Relaxed structures: MgGa5

In MgGa5, every Mg atom was replaced by Ca, Cd or Hg. Each began in the structure of MgGa5, and the atoms and the lattice relaxed within its symmetry.

MgGa5 (P-6m2), unstable to distortion according to a learned potential, relaxed in PBEsol (Quantum ESPRESSO) (doubtful):
{"group": "P-6m2", "cell": {"a": 3.076, "c": 13.351}, "sites": [["Ga", "1f", "2/3", "1/3", 0.5], ["Ga", "2g", 0, 0, 0.3336], ["Ga", "2i", "2/3", "1/3", 0.1725], ["Mg", "1a", 0, 0, 0]]}

MgGa5 (P-6m2), unstable to distortion according to a learned potential, relaxed in LDA (GPAW):
{"group": "P-6m2", "cell": {"a": 3.049, "c": 13.269}, "sites": [["Ga", "1f", "2/3", "1/3", 0.5], ["Ga", "2g", 0, 0, 0.3333], ["Ga", "2i", "2/3", "1/3", 0.1718], ["Mg", "1a", 0, 0, 0]]}

MgGa5 (P-6m2), unstable to distortion according to a learned potential, relaxed in revTPSS (VASP):
{"group": "P-6m2", "cell": {"a": 3.061, "c": 13.376}, "sites": [["Ga", "1f", "2/3", "1/3", 0.5], ["Ga", "2g", 0, 0, 0.3332], ["Ga", "2i", "2/3", "1/3", 0.1732], ["Mg", "1a", 0, 0, 0]]}

CaGa5 (P-6m2), unstable to distortion according to a learned potential, relaxed in LDA (GPAW):
{"group": "P-6m2", "cell": {"a": 3.295, "c": 12.611}, "sites": [["Ca", "1a", 0, 0, 0], ["Ga", "1f", "2/3", "1/3", 0.5], ["Ga", "2g", 0, 0, 0.3404], ["Ga", "2i", "2/3", "1/3", 0.1874]]}

CdGa5 (P-6m2), unstable to distortion according to a learned potential, relaxed in LDA (GPAW):
{"group": "P-6m2", "cell": {"a": 2.889, "c": 14.871}, "sites": [["Cd", "1a", 0, 0, 0], ["Ga", "1f", "2/3", "1/3", 0.5], ["Ga", "2g", 0, 0, 0.3384], ["Ga", "2i", "2/3", "1/3", 0.1759]]}

HgGa5 (P-6m2), unstable to distortion according to a learned potential, relaxed in LDA (GPAW):
{"group": "P-6m2", "cell": {"a": 2.928, "c": 14.822}, "sites": [["Ga", "1f", "2/3", "1/3", 0.5], ["Ga", "2g", 0, 0, 0.3421], ["Ga", "2i", "2/3", "1/3", 0.1799], ["Hg", "1a", 0, 0, 0]]}

HgGa5 (P-6m2), unstable to distortion according to a learned potential, relaxed in revTPSS (VASP):
{"group": "P-6m2", "cell": {"a": 2.978, "c": 14.578}, "sites": [["Ga", "1f", "2/3", "1/3", 0.5], ["Ga", "2g", 0, 0, 0.344], ["Ga", "2i", "2/3", "1/3", 0.1814], ["Hg", "1a", 0, 0, 0]]}
